CsRbSnI6 (F-43m)

This crystal was built from Cs2SnI6 (Fm-3m) by replacing 50% of the Cs by Rb in an ordered pattern.

How was it computed?
We optimised the atoms and lattice with plane-wave PBEsol in Quantum ESPRESSO, keeping the symmetry. For comparison we relaxed it with the machine-learned potential PET-MAD-S 1.6.

Computing times, on virtual CPUs of a shared Intel Xeon (Granite Rapids) server
Method | k-points | One run
PBEsol (Quantum ESPRESSO) | 4×4×4 | 2.9 min on 6 CPUs
PET-MAD-S 1.6 | n/a | under 1 s on 1 CPU
One run is the wall time to compute the 9-atom cell from scratch, at fixed geometry with those k-points, plus any analysis of its bands, orbitals and charges, which differs between methods.

The formation energy's elemental references include the I2 molecule.

Where are the atoms?
The crystal is cubic, F-43m (No. 216), with a = 11.496 Å. Its sites are Sn 4a (0, 0, 0); I 24f (0, 0, 0.2495); Rb 4d (1/4, 1/4, 3/4); Cs 4c (1/4, 1/4, 1/4). Sn has 6 I at 2.87 Å.

What does the calculation predict?
Property | PBEsol | PET-MAD-S 1.6
Formation energy (eV/atom) | −1.103 | −1.206
Volume per atom (Å³) | 42.21 | 44.16
Bulk modulus (GPa) | n/a | 10

It has no band gap in PBEsol.

What is known of its stability?
At 0 K, PBEsol finds a vibration that is very soft or unstable.